Relaxed structures: In3AlP4

Films of In3AlP4 with (11-20) faces were cut to different thicknesses. Each has the bulk's composition, and bare surfaces. Indices refer to the conventional cell of the ordered crystal (R-3m). On the cubic axes of the simpler crystal in which Al and In aren't told apart, (11-20) is of the type {110}. The in-plane lattice was held at the bulk's, and all atoms relaxed.

In3AlP4 (R-3m), relaxed in r2SCAN+D4:
{"group": "R-3m", "cell": {"a": 3.791, "c": 37.271}, "sites": [["Al", "3a", 0, 0, 0], ["In", "3b", 0, 0, 0.5], ["In", "6c", 0, 0, 0.2528], ["P", "6c", 0, 0, 0.1236], ["P", "6c", 0, 0, 0.3691]]}

The (11-20) surface of In3AlP4 (R-3m), 3.8 Å film, relaxed in r2SCAN:
16
Lattice="12.6628 0.0119 0 -1.1502 6.4915 0 0 0 14.8954" pbc="T T F"
P 7.525 2.465 6.344
P 3.988 4.038 6.344
P 11.092 1.006 6.378
P 0.421 5.497 6.378
In 6.331 0.006 6.944
In 2.81 1.553 6.917
In 8.702 4.951 6.917
Al -0.575 3.246 7.136
Al 0 0 7.76
In 9.278 1.705 7.978
In 5.756 3.252 7.952
In 2.235 4.798 7.978
P 0.996 2.251 8.517
P 10.517 4.252 8.517
P 4.563 0.793 8.551
P 6.949 5.711 8.551

The (11-20) surface of In3AlP4 (R-3m), 3.8 Å film, relaxed in PBEsol:
16
Lattice="12.5441 -0.0001 0 -1.1456 6.4653 0 0 0 14.8954" pbc="T T F"
P 7.452 2.448 6.349
P 3.947 4.017 6.349
P 10.983 0.983 6.379
P 0.416 5.482 6.379
In 6.272 0 6.909
In 2.784 1.539 6.884
In 8.615 4.926 6.884
Al -0.573 3.233 7.098
Al 0 0 7.798
In 9.188 1.694 8.012
In 5.699 3.233 7.986
In 2.211 4.771 8.012
P 4.52 0.784 8.546
P 0.989 2.25 8.517
P 10.41 4.216 8.517
P 6.879 5.681 8.546

The (11-20) surface of In3AlP4 (R-3m), 3.8 Å film, relaxed in r2SCAN+D4:
16
Lattice="12.6145 0.0121 0 -1.1457 6.4661 0 0 0 14.8954" pbc="T T F"
P 7.497 2.457 6.343
P 3.972 4.021 6.343
P 11.047 1.002 6.376
P 0.422 5.477 6.376
In 6.307 0.006 6.935
In 2.799 1.54 6.906
In 8.669 4.938 6.906
Al -0.573 3.233 7.133
Al 0 0 7.763
In 9.242 1.705 7.989
In 5.734 3.239 7.961
In 2.226 4.774 7.989
P 0.995 2.244 8.52
P 10.474 4.235 8.52
P 4.545 0.788 8.552
P 6.924 5.69 8.552

The (11-20) surface of In3AlP4 (R-3m), 5.7 Å film, relaxed in r2SCAN:
24
Lattice="12.6628 0.0119 0 -1.1502 6.4915 0 0 0 16.7909" pbc="T T F"
P 11.243 0.938 6.542
In 2.824 1.526 6.468
P 7.547 2.415 6.495
P 3.966 4.088 6.495
In 8.689 4.978 6.468
P 0.27 5.566 6.542
In 6.331 0.006 6.575
Al -0.575 3.246 6.88
Al 0 0 8.395
P 4.527 0.801 8.395
In 9.278 1.665 8.395
P 1.027 2.271 8.395
In 5.756 3.252 8.395
P 10.485 4.232 8.395
In 2.234 4.839 8.395
P 6.985 5.702 8.395
Al -0.575 3.246 9.911
In 6.331 0.006 10.216
P 11.243 0.938 10.249
P 0.27 5.566 10.249
In 2.824 1.526 10.323
P 7.547 2.415 10.296
P 3.966 4.088 10.296
In 8.689 4.978 10.323

The (11-20) surface of In3AlP4 (R-3m), 5.7 Å film, relaxed in PBEsol:
24
Lattice="12.5441 -0.0001 0 -1.1456 6.4653 0 0 0 16.7909" pbc="T T F"
P 11.191 0.885 6.506
In 2.796 1.524 6.459
P 7.494 2.389 6.517
P 3.905 4.076 6.517
In 8.603 4.941 6.459
P 0.208 5.58 6.506
In 6.272 0 6.583
Al -0.573 3.233 6.861
Al 0 0 8.395
P 4.471 0.789 8.395
In 9.225 1.634 8.395
P 1.024 2.265 8.395
In 5.699 3.233 8.395
P 10.374 4.2 8.395
In 2.173 4.831 8.395
P 6.927 5.676 8.395
Al -0.573 3.233 9.93
In 6.272 0 10.208
P 11.191 0.885 10.285
In 2.796 1.524 10.332
P 7.494 2.389 10.274
P 3.905 4.076 10.274
In 8.603 4.941 10.332
P 0.208 5.58 10.285

The (11-20) surface of In3AlP4 (R-3m), 5.7 Å film, relaxed in r2SCAN+D4:
24
Lattice="12.6145 0.0121 0 -1.1457 6.4661 0 0 0 16.7909" pbc="T T F"
P 11.205 0.927 6.534
In 2.816 1.519 6.465
P 7.524 2.409 6.491
P 3.945 4.069 6.491
In 8.653 4.959 6.465
P 0.264 5.551 6.534
In 6.307 0.006 6.567
Al -0.573 3.233 6.877
Al 0 0 8.395
P 4.512 0.796 8.395
In 9.245 1.66 8.395
P 1.027 2.264 8.395
In 5.734 3.239 8.395
P 10.442 4.214 8.395
In 2.224 4.818 8.395
P 6.957 5.683 8.395
Al -0.573 3.233 9.914
In 6.307 0.006 10.224
P 11.205 0.927 10.257
In 2.816 1.519 10.326
P 7.524 2.409 10.3
P 3.945 4.069 10.3
In 8.653 4.959 10.326
P 0.264 5.551 10.257

The (11-20) surface of In3AlP4 (R-3m), 7.6 Å film, relaxed in r2SCAN:
32
Lattice="12.6628 0.0119 0 -1.1502 6.4915 0 0 0 18.6863" pbc="T T F"
P 11.046 1.337 6.074
P 0.467 5.166 6.074
P 7.512 2.328 6.467
P 4.001 4.175 6.467
In 2.81 1.735 6.556
In 8.702 4.768 6.556
In 6.331 0.006 6.772
Al -0.575 3.246 7.103
Al 0 0 7.19
In 9.421 1.478 8.112
In 2.092 5.026 8.112
In 5.756 3.252 8.202
P 4.469 0.834 8.478
P 7.044 5.669 8.478
P 0.63 1.787 8.669
P 10.882 4.717 8.669
P 11.457 1.471 10.017
P 0.055 5.032 10.017
P 7.619 2.423 10.209
P 3.894 4.08 10.209
In 6.331 0.006 10.484
In 2.667 1.78 10.574
In 8.846 4.724 10.574
Al -0.575 3.246 11.497
Al 0 0 11.583
In 5.756 3.252 11.914
In 9.277 1.522 12.13
In 2.235 4.981 12.13
P 4.576 0.929 12.219
P 6.936 5.574 12.219
P 1.042 1.921 12.612
P 10.471 4.583 12.612

The (11-20) surface of In3AlP4 (R-3m), 7.6 Å film, relaxed in PBEsol:
32
Lattice="12.5441 -0.0001 0 -1.1456 6.4653 0 0 0 18.6863" pbc="T T F"
P 10.91 1.304 6.075
P 0.488 5.161 6.075
P 7.449 2.332 6.469
P 3.95 4.133 6.469
In 2.746 1.689 6.605
In 8.652 4.777 6.605
In 6.272 0 6.771
Al -0.573 3.233 7.098
Al 0 0 7.205
In 9.323 1.489 8.134
In 2.076 4.977 8.134
In 5.699 3.233 8.209
P 4.432 0.818 8.508
P 6.967 5.647 8.508
P 0.632 1.791 8.685
P 10.767 4.674 8.685
P 11.34 1.442 10.002
P 0.059 5.024 10.002
P 7.54 2.415 10.178
P 3.859 4.05 10.178
In 6.272 0 10.477
In 2.649 1.744 10.552
In 8.75 4.721 10.552
Al -0.573 3.233 11.481
Al 0 0 11.588
In 5.699 3.233 11.915
In 9.225 1.544 12.081
In 2.173 4.921 12.081
P 4.522 0.901 12.218
P 6.876 5.564 12.218
P 1.061 1.928 12.611
P 10.338 4.537 12.611

The (11-20) surface of In3AlP4 (R-3m), 7.6 Å film, relaxed in r2SCAN+D4:
32
Lattice="12.6145 0.0121 0 -1.1457 6.4661 0 0 0 18.6863" pbc="T T F"
P 10.994 1.326 6.08
P 0.475 5.152 6.08
P 7.483 2.331 6.468
P 3.986 4.147 6.468
In 2.791 1.708 6.559
In 8.678 4.77 6.559
In 6.307 0.006 6.765
Al -0.573 3.233 7.104
Al 0 0 7.196
In 9.379 1.488 8.124
In 2.089 4.99 8.124
In 5.734 3.239 8.21
P 4.451 0.828 8.481
P 7.018 5.651 8.481
P 0.631 1.783 8.671
P 10.838 4.696 8.671
P 11.41 1.463 10.015
P 0.058 5.016 10.015
P 7.591 2.418 10.205
P 3.878 4.061 10.205
In 6.307 0.006 10.476
In 2.662 1.757 10.562
In 8.806 4.721 10.562
Al -0.573 3.233 11.491
Al 0 0 11.583
In 5.734 3.239 11.921
In 9.251 1.537 12.127
In 2.218 4.941 12.127
P 4.559 0.914 12.219
P 6.91 5.564 12.219
P 1.047 1.919 12.606
P 10.421 4.559 12.606

The (11-20) surface of In3AlP4 (R-3m), 9.5 Å film, relaxed in r2SCAN:
40
Lattice="12.6628 0.0119 0 -1.1502 6.4915 0 0 0 20.5817" pbc="T T F"
P 7.614 2.292 6.017
P 3.899 4.211 6.017
In 6.331 0.006 6.458
P 11.125 0.933 6.536
In 2.734 1.556 6.524
In 8.778 4.947 6.524
P 0.388 5.571 6.536
Al -0.575 3.246 6.956
In 5.756 3.252 7.459
In 9.154 1.674 8.003
In 2.359 4.83 8.003
Al 0 0 8.131
P 4.661 1.085 8.347
P 6.852 5.419 8.347
P 1.04 2.426 8.433
P 10.473 4.078 8.433
In 6.331 0.006 10.291
P 11.586 0.559 10.291
In 2.953 1.751 10.291
P 8.042 2.052 10.291
Al -0.575 3.246 10.291
P 3.471 4.452 10.291
In 8.559 4.753 10.291
P -0.074 5.944 10.291
P 1.04 2.426 12.149
P 10.473 4.078 12.149
P 4.661 1.085 12.235
P 6.852 5.419 12.235
Al 0 0 12.451
In 9.154 1.674 12.578
In 2.359 4.83 12.578
In 5.756 3.252 13.123
Al -0.575 3.246 13.626
P 11.125 0.933 14.046
P 0.388 5.571 14.046
In 6.331 0.006 14.124
In 2.734 1.556 14.058
In 8.778 4.947 14.058
P 7.614 2.292 14.564
P 3.899 4.211 14.564

The (11-20) surface of In3AlP4 (R-3m), 9.5 Å film, relaxed in PBEsol:
40
Lattice="12.5441 -0.0001 0 -1.1456 6.4653 0 0 0 20.5817" pbc="T T F"
P 7.558 2.309 6.067
P 3.84 4.156 6.067
In 6.272 0 6.475
P 11.014 0.907 6.509
In 2.719 1.58 6.539
In 8.68 4.885 6.539
P 0.384 5.558 6.509
Al -0.573 3.233 6.925
In 5.699 3.233 7.538
In 9.096 1.645 8.042
In 2.303 4.82 8.042
Al 0 0 8.123
P 4.616 1.041 8.382
P 6.782 5.424 8.382
P 1.007 2.398 8.462
P 10.391 4.067 8.462
In 6.272 0 10.291
P 11.46 0.554 10.291
In 2.894 1.702 10.291
P 7.954 2.072 10.291
Al -0.573 3.233 10.291
P 3.445 4.393 10.291
In 8.505 4.763 10.291
P -0.062 5.912 10.291
P 1.007 2.398 12.12
P 10.391 4.067 12.12
P 4.616 1.041 12.2
P 6.782 5.424 12.2
Al 0 0 12.459
In 9.096 1.645 12.54
In 2.303 4.82 12.54
In 5.699 3.233 13.044
Al -0.573 3.233 13.657
In 2.719 1.58 14.043
In 8.68 4.885 14.043
In 6.272 0 14.106
P 11.014 0.907 14.072
P 0.384 5.558 14.072
P 7.558 2.309 14.515
P 3.84 4.156 14.515

The (11-20) surface of In3AlP4 (R-3m), 9.5 Å film, relaxed in r2SCAN+D4:
40
Lattice="12.6145 0.0121 0 -1.1457 6.4661 0 0 0 20.5817" pbc="T T F"
P 7.59 2.299 6.033
P 3.878 4.179 6.033
In 6.307 0.006 6.463
P 11.078 0.925 6.537
In 2.727 1.559 6.527
In 8.742 4.919 6.527
P 0.391 5.553 6.537
Al -0.573 3.233 6.951
In 5.734 3.239 7.489
In 9.123 1.664 8.02
In 2.346 4.814 8.02
Al 0 0 8.133
P 4.64 1.069 8.356
P 1.031 2.414 8.438
P 10.438 4.064 8.438
P 6.828 5.409 8.356
In 6.307 0.006 10.291
P 11.536 0.561 10.291
In 2.928 1.723 10.291
P 7.998 2.062 10.291
Al -0.573 3.233 10.291
P 3.471 4.416 10.291
In 8.541 4.755 10.291
P -0.067 5.917 10.291
P 1.031 2.414 12.144
P 10.438 4.064 12.144
P 4.64 1.069 12.226
P 6.828 5.409 12.226
Al 0 0 12.448
In 9.123 1.664 12.561
In 2.346 4.814 12.561
In 5.734 3.239 13.093
Al -0.573 3.233 13.631
P 11.078 0.925 14.045
P 0.391 5.553 14.045
In 6.307 0.006 14.118
In 2.727 1.559 14.054
In 8.742 4.919 14.054
P 7.59 2.299 14.549
P 3.878 4.179 14.549
